Relaxed structures: Zn4B6O13

In Zn4B6O13, one Zn atom in 8 was replaced by Cu, Ga or Cd. All runs used one cell of 46 atoms, in which the atoms and the lattice relaxed.

Zn4B6O13 (I-43m), relaxed in r2SCAN:
{"group": "I-43m", "cell": {"a": 7.463}, "sites": [["B", "12d", 0, 0.25, 0.5], ["O", "2a", 0, 0, 0], ["O", "24g", 0.0849, 0.36, 0.64], ["Zn", "8c", 0.1527, 0.1527, 0.1527]]}

Zn4B6O13 (I-43m), relaxed in PBEsol:
{"group": "I-43m", "cell": {"a": 7.463}, "sites": [["B", "12d", 0, 0.25, 0.5], ["O", "2a", 0, 0, 0], ["O", "24g", 0.0853, 0.36, 0.64], ["Zn", "8c", 0.1525, 0.1525, 0.1525]]}

Zn4B6O13 (I-43m), relaxed in r2SCAN+D3(BJ):
{"group": "I-43m", "cell": {"a": 7.445}, "sites": [["B", "12d", 0, 0.25, 0.5], ["O", "2a", 0, 0, 0], ["O", "24g", 0.0852, 0.3601, 0.6399], ["Zn", "8c", 0.1524, 0.1524, 0.1524]]}

Cu substituting for Zn in Zn4B6O13 (I-43m), 1 in 8, spin-polarized, relaxed in r2SCAN:
{"group": "R3m", "cell": {"a": 10.547, "c": 12.931}, "sites": [["B", "18c", 0.0833, 0.4165, 0.9166], ["B", "18c", 0.0839, 0.4169, 0.4165], ["Cu", "3a", 0, 0, 0.8485], ["O", "3a", 0, 0, 0.0026], ["O", "3a", 0, 0, 0.4996], ["O", "9b", 0.0911, 0.1822, 0.7677], ["O", "9b", 0.0917, 0.1834, 0.2679], ["O", "9b", 0.1848, 0.3697, 0.4548], ["O", "9b", 0.185, 0.37, 0.9552], ["O", "18c", 0.0007, 0.278, 0.1383], ["O", "18c", 0.0014, 0.2781, 0.6383], ["Zn", "3a", 0, 0, 0.3471], ["Zn", "9b", 0.1016, 0.2032, 0.0513], ["Zn", "9b", 0.1017, 0.2033, 0.551]]}

Cu substituting for Zn in Zn4B6O13 (I-43m), 1 in 8, spin-polarized, relaxed in PBEsol:
{"group": "R3m", "cell": {"a": 10.547, "c": 12.932}, "sites": [["B", "18c", 0.0833, 0.4165, 0.9166], ["B", "18c", 0.084, 0.417, 0.4165], ["Cu", "3a", 0, 0, 0.849], ["O", "3a", 0, 0, 0.0026], ["O", "3a", 0, 0, 0.4996], ["O", "9b", 0.091, 0.1819, 0.768], ["O", "9b", 0.0915, 0.1831, 0.268], ["O", "9b", 0.1846, 0.3692, 0.4549], ["O", "9b", 0.1848, 0.3697, 0.9554], ["O", "18c", 0.0008, 0.2778, 0.1381], ["O", "18c", 0.0015, 0.2778, 0.6381], ["Zn", "3a", 0, 0, 0.3472], ["Zn", "9b", 0.1014, 0.2029, 0.0512], ["Zn", "9b", 0.1016, 0.2031, 0.5509]]}

Cu substituting for Zn in Zn4B6O13 (I-43m), 1 in 8, spin-polarized, relaxed in r2SCAN+D3(BJ):
{"group": "R3m", "cell": {"a": 10.523, "c": 12.902}, "sites": [["B", "18c", 0.0833, 0.4165, 0.9166], ["B", "18c", 0.084, 0.4169, 0.4165], ["Cu", "3a", 0, 0, 0.8489], ["O", "3a", 0, 0, 0.0026], ["O", "3a", 0, 0, 0.4996], ["O", "9b", 0.091, 0.182, 0.7678], ["O", "9b", 0.0916, 0.1833, 0.268], ["O", "9b", 0.1847, 0.3694, 0.4548], ["O", "9b", 0.1849, 0.3698, 0.9553], ["O", "18c", 0.0007, 0.2778, 0.1382], ["O", "18c", 0.0014, 0.2779, 0.6382], ["Zn", "3a", 0, 0, 0.3473], ["Zn", "9b", 0.1015, 0.2029, 0.0512], ["Zn", "9b", 0.1015, 0.203, 0.5509]]}

Ga substituting for Zn in Zn4B6O13 (I-43m), 1 in 8, spin-polarized, relaxed in r2SCAN:
{"group": "R3m", "cell": {"a": 10.57, "c": 12.982}, "sites": [["B", "18c", 0.0831, 0.4154, 0.4158], ["B", "18c", 0.0833, 0.4162, 0.9164], ["Ga", "3a", 0, 0, 0.8467], ["O", "3a", 0, 0, 0.0216], ["O", "3a", 0, 0, 0.4989], ["O", "9b", 0.0902, 0.1804, 0.7651], ["O", "9b", 0.0922, 0.1844, 0.2674], ["O", "9b", 0.185, 0.37, 0.454], ["O", "9b", 0.1855, 0.371, 0.9552], ["O", "18c", 0.0002, 0.2792, 0.1387], ["O", "18c", 0.0016, 0.2785, 0.6382], ["Zn", "3a", 0, 0, 0.3453], ["Zn", "9b", 0.1019, 0.2038, 0.5506], ["Zn", "9b", 0.1024, 0.2049, 0.052]]}

Ga substituting for Zn in Zn4B6O13 (I-43m), 1 in 8, spin-polarized, relaxed in PBEsol:
{"group": "R3m", "cell": {"a": 10.574, "c": 12.964}, "sites": [["B", "18c", 0.083, 0.4153, 0.4162], ["B", "18c", 0.0835, 0.4166, 0.9166], ["Ga", "3a", 0, 0, 0.8479], ["O", "3a", 0, 0, 0.0076], ["O", "3a", 0, 0, 0.4995], ["O", "9b", 0.0903, 0.1806, 0.7661], ["O", "9b", 0.0919, 0.1837, 0.2678], ["O", "9b", 0.1851, 0.3702, 0.4551], ["O", "9b", 0.1855, 0.3711, 0.9555], ["O", "18c", 0.0008, 0.279, 0.1386], ["O", "18c", 0.0013, 0.278, 0.6383], ["Zn", "3a", 0, 0, 0.3462], ["Zn", "9b", 0.1017, 0.2034, 0.551], ["Zn", "9b", 0.102, 0.204, 0.0514]]}

Ga substituting for Zn in Zn4B6O13 (I-43m), 1 in 8, spin-polarized, relaxed in r2SCAN+D3(BJ):
{"group": "R3m", "cell": {"a": 10.546, "c": 12.949}, "sites": [["B", "18c", 0.0832, 0.4155, 0.4158], ["B", "18c", 0.0833, 0.4163, 0.9164], ["Ga", "3a", 0, 0, 0.8475], ["O", "3a", 0, 0, 0.0207], ["O", "3a", 0, 0, 0.4989], ["O", "9b", 0.0901, 0.1801, 0.7654], ["O", "9b", 0.0921, 0.1843, 0.2675], ["O", "9b", 0.1849, 0.3698, 0.4541], ["O", "9b", 0.1854, 0.3709, 0.9553], ["O", "18c", 0.0003, 0.2791, 0.1386], ["O", "18c", 0.0017, 0.2783, 0.6381], ["Zn", "3a", 0, 0, 0.3456], ["Zn", "9b", 0.1017, 0.2034, 0.5505], ["Zn", "9b", 0.1024, 0.2048, 0.0518]]}

Ga substituting for Zn in Zn4B6O13 (I-43m), 1 in 8, spin-polarized, relaxed in HSE06:
{"group": "R3m", "cell": {"a": 10.573, "c": 12.991}, "sites": [["B", "18c", 0.0832, 0.4155, 0.4158], ["B", "18c", 0.0833, 0.4162, 0.9164], ["Ga", "3a", 0, 0, 0.846], ["O", "3a", 0, 0, 0.0198], ["O", "3a", 0, 0, 0.499], ["O", "9b", 0.0905, 0.1811, 0.7647], ["O", "9b", 0.0925, 0.185, 0.2669], ["O", "9b", 0.1855, 0.371, 0.4538], ["O", "9b", 0.1859, 0.3717, 0.955], ["O", "18c", 0, 0.2798, 0.1391], ["O", "18c", 0.0014, 0.2791, 0.6387], ["Zn", "3a", 0, 0, 0.3446], ["Zn", "9b", 0.1024, 0.2049, 0.5508], ["Zn", "9b", 0.1027, 0.2054, 0.0525]]}

Cd substituting for Zn in Zn4B6O13 (I-43m), 1 in 8, relaxed in r2SCAN:
{"group": "R3m", "cell": {"a": 10.585, "c": 13.06}, "sites": [["B", "18c", 0.0005, 0.2507, 0.7481], ["B", "18c", 0.083, 0.4161, 0.9159], ["Cd", "3a", 0, 0, 0.8622], ["O", "3a", 0, 0, 0.0244], ["O", "3a", 0, 0, 0.4987], ["O", "9b", 0.0919, 0.1839, 0.2671], ["O", "9b", 0.0938, 0.1876, 0.7633], ["O", "9b", 0.1845, 0.3691, 0.9533], ["O", "9b", 0.1859, 0.3717, 0.4532], ["O", "18c", 0.002, 0.28, 0.6376], ["O", "18c", 0.0023, 0.2808, 0.1388], ["Zn", "3a", 0, 0, 0.3459], ["Zn", "9b", 0.1026, 0.2051, 0.5501], ["Zn", "9b", 0.1044, 0.2088, 0.0551]]}

Cd substituting for Zn in Zn4B6O13 (I-43m), 1 in 8, relaxed in PBEsol:
{"group": "R3m", "cell": {"a": 10.585, "c": 13.057}, "sites": [["B", "18c", 0.0005, 0.2506, 0.7482], ["B", "18c", 0.083, 0.4161, 0.9159], ["Cd", "3a", 0, 0, 0.8622], ["O", "3a", 0, 0, 0.0238], ["O", "3a", 0, 0, 0.4987], ["O", "9b", 0.0918, 0.1835, 0.2673], ["O", "9b", 0.0935, 0.187, 0.7635], ["O", "9b", 0.1844, 0.3689, 0.9536], ["O", "9b", 0.1856, 0.3712, 0.4534], ["O", "18c", 0.0021, 0.2798, 0.6375], ["O", "18c", 0.0024, 0.2806, 0.1386], ["Zn", "3a", 0, 0, 0.3461], ["Zn", "9b", 0.1024, 0.2049, 0.5501], ["Zn", "9b", 0.1043, 0.2086, 0.0548]]}

Cd substituting for Zn in Zn4B6O13 (I-43m), 1 in 8, relaxed in r2SCAN+D3(BJ):
{"group": "R3m", "cell": {"a": 10.56, "c": 13.031}, "sites": [["B", "18c", 0.0005, 0.2506, 0.7481], ["B", "18c", 0.083, 0.4161, 0.9159], ["Cd", "3a", 0, 0, 0.8627], ["O", "3a", 0, 0, 0.0248], ["O", "3a", 0, 0, 0.4987], ["O", "9b", 0.0919, 0.1837, 0.2672], ["O", "9b", 0.0936, 0.1873, 0.7634], ["O", "9b", 0.1844, 0.3688, 0.9534], ["O", "9b", 0.1857, 0.3714, 0.4533], ["O", "18c", 0.002, 0.2799, 0.6375], ["O", "18c", 0.0023, 0.2807, 0.1387], ["Zn", "3a", 0, 0, 0.3462], ["Zn", "9b", 0.1024, 0.2047, 0.55], ["Zn", "9b", 0.1043, 0.2086, 0.0549]]}

Cd substituting for Zn in Zn4B6O13 (I-43m), 1 in 8, relaxed in HSE06:
{"group": "R3m", "cell": {"a": 10.59, "c": 13.066}, "sites": [["B", "18c", 0.0005, 0.2508, 0.7482], ["B", "18c", 0.0831, 0.4161, 0.916], ["Cd", "3a", 0, 0, 0.8602], ["O", "3a", 0, 0, 0.0222], ["O", "3a", 0, 0, 0.4988], ["O", "9b", 0.0922, 0.1845, 0.2667], ["O", "9b", 0.0943, 0.1885, 0.7629], ["O", "9b", 0.185, 0.3699, 0.9531], ["O", "9b", 0.1863, 0.3725, 0.4529], ["O", "18c", 0.0018, 0.2806, 0.6381], ["O", "18c", 0.0022, 0.2814, 0.1392], ["Zn", "3a", 0, 0, 0.3453], ["Zn", "9b", 0.1031, 0.2062, 0.5504], ["Zn", "9b", 0.1046, 0.2092, 0.0554]]}
